Relaxed structures: Sb6Se4Te5

In Sb6Se4Te5, one Se atom in 12 (3-fold site) was replaced by Cl or Br. All runs used one cell of 45 atoms, in which the atoms and the lattice relaxed.

Sb6Se4Te5 (C2/m), relaxed in rVV10:
{"group": "C2/m", "cell": {"a": 20.279, "b": 4.272, "c": 14.094, "beta": 128.72}, "sites": [["Sb", "4i", 0.0385, 0.5, 0.3728], ["Sb", "4i", 0.1394, 0, 0.9619], ["Sb", "4i", 0.1954, 0, 0.7028], ["Se", "4i", 0.169, 0.5, 0.8306], ["Se", "4i", 0.2092, 0.5, 0.5747], ["Te", "2c", 0, 0, 0.5], ["Te", "4i", 0.0557, 0, 0.2377], ["Te", "4i", 0.1151, 0.5, 0.0894]]}

Cl substituting for Se (3-fold site) in Sb6Se4Te5 (C2/m), 1 in 12, relaxed in rVV10:
45
Lattice="10.0938 -6.4891 0.0632 10.0939 6.4893 0.063 1.2992 -6.4894 11.016" pbc="T T T"
Sb 6.997 -2.169 0.48
Sb 17.047 0 0.532
Sb 6.996 2.169 0.479
Te 11.629 -4.303 1.051
Te 11.659 0 1.061
Te 11.629 4.302 1.052
Se 15.307 -2.139 1.985
Se 5.369 0 1.992
Se 15.307 2.139 1.985
Te 9.122 -6.489 2.681
Te 9.104 -2.154 2.678
Te 9.104 2.154 2.677
Sb 3.515 -2.188 3.339
Sb 13.688 0.001 3.334
Sb 13.609 -4.301 3.403
Sb 7.389 0 3.974
Sb 7.576 -4.337 4.143
Sb 17.67 -2.152 4.206
Se 12.243 -6.489 4.75
Se 12.238 -2.197 4.745
Se 12.238 2.195 4.745
Te 5.708 -6.489 5.559
Te 15.784 -4.321 5.615
Te 5.691 -2.168 5.551
Se 9.266 -8.648 6.399
Se 9.266 -4.33 6.399
Cl 9.185 0 6.353
Sb 3.806 -4.299 6.901
Sb 13.903 -6.49 7.008
Sb 13.9 -2.191 6.964
Sb 7.935 -6.489 7.757
Sb 17.899 -4.183 7.924
Sb 7.805 -2.306 7.861
Te 12.312 0 8.417
Te 12.384 -8.648 8.481
Te 12.384 -4.331 8.481
Se 6.266 -4.264 9.131
Se 16.36 -2.225 9.194
Se 16.266 -6.489 9.253
Te 9.858 -10.813 10.095
Te 9.878 -6.489 10.1
Te 9.858 -2.166 10.095
Sb 4.206 -6.49 10.561
Sb 14.571 -8.611 10.671
Sb 14.571 -4.368 10.671

Cl substituting for Se (3-fold site) in Sb6Se4Te5 (C2/m), 1 in 12, relaxed in r2SCAN+D3(BJ):
45
Lattice="10.2192 -6.3516 0.029 10.2181 6.3499 0.0279 1.2798 -6.3518 10.7215" pbc="T T T"
Sb 7.04 -2.114 0.465
Sb 17.219 -0.001 0.455
Sb 7.04 2.112 0.464
Te 11.841 -4.198 0.978
Te 11.889 -0.001 0.98
Te 11.84 4.196 0.977
Se 15.482 -2.082 1.87
Se 5.431 -0.001 1.899
Se 15.482 2.079 1.87
Te 9.126 -6.352 2.594
Te 9.114 -2.11 2.589
Te 9.114 2.108 2.589
Sb 13.865 -4.219 3.245
Sb 3.646 -2.134 3.216
Sb 13.935 -0.001 3.176
Sb 7.454 -0.001 3.869
Sb 7.584 -4.25 4.016
Sb 17.802 -2.103 4.044
Se 12.524 -6.352 4.564
Se 12.508 -2.175 4.565
Se 12.508 2.172 4.565
Te 5.757 -6.352 5.4
Te 15.957 -4.226 5.42
Te 5.738 -2.128 5.392
Cl 9.212 -0.001 6.035
Se 9.224 -8.46 6.217
Se 9.224 -4.244 6.216
Sb 3.875 -4.197 6.703
Sb 14.093 -2.156 6.731
Sb 14.12 -6.352 6.776
Sb 7.919 -6.353 7.562
Sb 18.038 -4.077 7.688
Sb 7.82 -2.277 7.659
Te 12.493 -0.002 8.133
Te 12.599 -8.453 8.208
Te 12.598 -4.252 8.208
Se 6.334 -4.167 8.886
Se 16.553 -2.187 8.914
Se 16.428 -6.353 8.979
Te 9.866 -10.574 9.818
Te 9.875 -6.353 9.827
Te 9.865 -2.132 9.817
Sb 14.756 -8.419 10.339
Sb 4.203 -6.352 10.273
Sb 14.756 -4.287 10.338

Br substituting for Se (3-fold site) in Sb6Se4Te5 (C2/m), 1 in 12, relaxed in rVV10:
45
Lattice="10.1042 -6.4961 0.0694 10.1041 6.4961 0.0693 1.3073 -6.4962 11.024" pbc="T T T"
Sb 6.996 -2.173 0.478
Sb 17.055 0 0.538
Sb 6.996 2.173 0.478
Te 11.645 -4.307 1.066
Te 11.669 0 1.07
Te 11.644 4.307 1.067
Se 15.32 -2.138 1.998
Se 5.361 0 1.979
Se 15.32 2.138 1.998
Te 9.123 -6.496 2.686
Te 9.102 -2.16 2.67
Te 9.102 2.16 2.669
Sb 13.702 0 3.343
Sb 13.62 -4.301 3.42
Sb 3.516 -2.194 3.35
Sb 7.381 0 3.946
Sb 7.575 -4.344 4.146
Sb 17.679 -2.152 4.215
Se 12.26 -6.496 4.767
Se 12.256 -2.206 4.759
Se 12.256 2.205 4.759
Te 5.711 -6.496 5.563
Te 15.807 -4.33 5.628
Te 5.703 -2.166 5.558
Br 9.372 0 6.336
Se 9.267 -8.652 6.409
Se 9.267 -4.34 6.409
Sb 3.821 -4.3 6.912
Sb 13.923 -6.496 7.022
Sb 13.925 -2.197 6.982
Sb 7.94 -6.496 7.764
Sb 17.913 -4.171 7.949
Sb 7.809 -2.325 7.879
Te 12.404 -8.657 8.498
Te 12.404 -4.336 8.498
Te 12.365 0 8.466
Se 6.259 -4.28 9.146
Se 16.363 -2.216 9.215
Se 16.289 -6.496 9.27
Te 9.867 -10.822 10.107
Te 9.884 -6.496 10.107
Te 9.867 -2.171 10.107
Sb 4.246 -6.496 10.596
Sb 14.586 -8.62 10.688
Sb 14.586 -4.372 10.688

Br substituting for Se (3-fold site) in Sb6Se4Te5 (C2/m), 1 in 12, relaxed in r2SCAN+D3(BJ):
45
Lattice="10.221 -6.3552 0.036 10.221 6.3553 0.0361 1.2881 -6.3553 10.7366" pbc="T T T"
Sb 7.036 -2.12 0.449
Sb 7.036 2.12 0.449
Sb 17.215 0 0.462
Te 11.848 -4.201 0.993
Te 11.89 0 0.988
Te 11.848 4.201 0.993
Se 15.478 -2.077 1.886
Se 5.446 0 1.904
Se 15.478 2.077 1.886
Te 9.124 -6.355 2.601
Te 9.103 -2.112 2.577
Te 9.103 2.112 2.577
Sb 3.63 -2.15 3.239
Sb 13.943 0 3.177
Sb 13.851 -4.206 3.275
Sb 7.421 0 3.825
Sb 7.587 -4.253 4.022
Sb 17.808 -2.102 4.058
Se 12.526 -6.355 4.592
Se 12.511 -2.183 4.59
Se 12.511 2.184 4.59
Te 5.758 -6.355 5.402
Te 15.965 -4.232 5.437
Te 5.744 -2.123 5.401
Br 9.387 0 6.136
Se 9.219 -8.462 6.227
Se 9.219 -4.249 6.227
Sb 3.894 -4.195 6.718
Sb 14.125 -6.355 6.797
Sb 14.115 -2.16 6.754
Sb 7.911 -6.355 7.568
Sb 18.04 -4.08 7.711
Sb 7.819 -2.275 7.675
Te 12.611 -8.461 8.233
Te 12.611 -4.25 8.233
Te 12.544 0 8.19
Se 6.316 -4.183 8.904
Se 16.537 -2.172 8.94
Se 16.447 -6.355 9.002
Te 9.868 -10.582 9.829
Te 9.874 -6.355 9.835
Te 9.868 -2.129 9.829
Sb 4.249 -6.355 10.307
Sb 14.762 -8.428 10.364
Sb 14.762 -4.283 10.364
